Orthorhombic Cd3ZnHgSeTe4 from first principles

Cd3ZnHgSeTe4 was modelled from Cd3Hg2SeTe4 (I-4m2; itself made from CdTe by substitution) by replacing 50% of the Hg by Zn in an ordered pattern.

Structure relaxed by r2SCAN in the program VASP. Relaxed separately: PBE (VASP) and the machine-learned potential SevenNet-0.

Computing times, on virtual CPUs of a shared server
Method | k-points | One run
r2SCAN (VASP) | 3×3×3 | not given
r2SCAN (GPAW) | 3×3×3 | 42 min on 8 CPUs
PBE (VASP) | 3×3×3 | not given
r2SCAN+D4 (VASP) | 3×3×3 | not given
SevenNet-0 | n/a | under 1 s on 1 CPU
One run is the wall time to compute the 20-atom cell from scratch, at fixed geometry with those k-points, plus any analysis of its bands, orbitals and charges, which differs between methods.

Spin-orbit coupling is left out of the properties listed below, though the crystal holds Hg and Te.

{"space_group": "C222 (No. 21)", "abc_angstrom": [6.399, 31.812, 6.399], "angles": [90, 90, 90], "sites": [["Se", "4k", 0.25, 0.75, 0.246], ["Cd", "2a", 0, 0, 0], ["Cd", "2c", 0, 0.5, 0.5], ["Cd", "4h", 0, 0.2951, 0.5], ["Cd", "4g", 0, 0.2035, 0], ["Te", "8l", 0.2393, 0.0532, 0.7395], ["Te", "8l", 0.2377, 0.1513, 0.2646], ["Zn", "4h", 0, 0.1018, 0.5], ["Hg", "4g", 0, 0.3969, 0]]}

Property | r2SCAN | PBE | SevenNet-0
Band gap (eV) | 0.74 | 0.23 | n/a
Formation energy (eV/atom) | −0.516 | −0.421 | −0.448
Volume per atom (Å³) | 32.56 | 33.59 | 33.72
Bulk modulus (GPa) | n/a | n/a | 37
Harmonic-mean electron mass (m_e) | 0.067 | n/a | n/a
Harmonic-mean hole mass (m_e) | 0.17 | n/a | n/a

In r2SCAN the gap is direct in this ordered cell; the valence edge is mainly Te p. Local-orbital PBEsol in the program SIESTA disagrees on the formation energy, giving −0.273 eV/atom.

At 0 K, SevenNet-0 finds no imaginary vibration in a supercell of 80 atoms.